Relaxed structures: GeSi7

In GeSi7, one Ge atom in 4 was replaced by As or Bi. All runs used one cell of 32 atoms, in which the atoms and the lattice relaxed.

As substituting for Ge in GeSi7 (Amm2), 1 in 4, relaxed in PBE (GPAW):
{"group": "Cmm2", "cell": {"a": 7.789, "b": 15.56, "c": 10.995}, "sites": [["As", "2a", 0, 0, 0.3746], ["Ge", "2b", 0, 0.5, 0.3776], ["Ge", "4e", 0, 0.2509, 0.8748], ["Si", "2a", 0, 0, 0.8748], ["Si", "2b", 0, 0.5, 0.8755], ["Si", "4c", 0.25, 0.25, 0.2499], ["Si", "4c", 0.25, 0.25, 0.746], ["Si", "4d", 0.2457, 0.5, 0.2444], ["Si", "4d", 0.2497, 0.5, 0.7508], ["Si", "4e", 0, 0.1234, 0.0007], ["Si", "4e", 0, 0.1285, 0.5035], ["Si", "4e", 0, 0.2499, 0.3737], ["Si", "4e", 0, 0.3722, 0.5024], ["Si", "4e", 0, 0.3776, 0.0029], ["Si", "8f", 0.2486, 0.1256, 0.1246], ["Si", "8f", 0.2491, 0.3755, 0.6252]]}

Bi substituting for Ge in GeSi7 (Amm2), 1 in 4, relaxed in PBE (GPAW):
{"group": "Cmm2", "cell": {"a": 7.839, "b": 15.674, "c": 11.074}, "sites": [["Bi", "2a", 0, 0, 0.3749], ["Ge", "2b", 0, 0.5, 0.3776], ["Ge", "4e", 0, 0.2478, 0.8749], ["Si", "2a", 0, 0, 0.8753], ["Si", "2b", 0, 0.5, 0.8747], ["Si", "4c", 0.25, 0.25, 0.2501], ["Si", "4c", 0.25, 0.25, 0.749], ["Si", "4d", 0.2274, 0.5, 0.2339], ["Si", "4d", 0.2499, 0, 0.7508], ["Si", "4e", 0, 0.1224, 0.002], ["Si", "4e", 0, 0.1387, 0.5143], ["Si", "4e", 0, 0.2523, 0.3741], ["Si", "4e", 0, 0.3735, 0.5019], ["Si", "4e", 0, 0.3752, 0.9981], ["Si", "8f", 0.2461, 0.374, 0.6283], ["Si", "8f", 0.2476, 0.373, 0.1215]]}
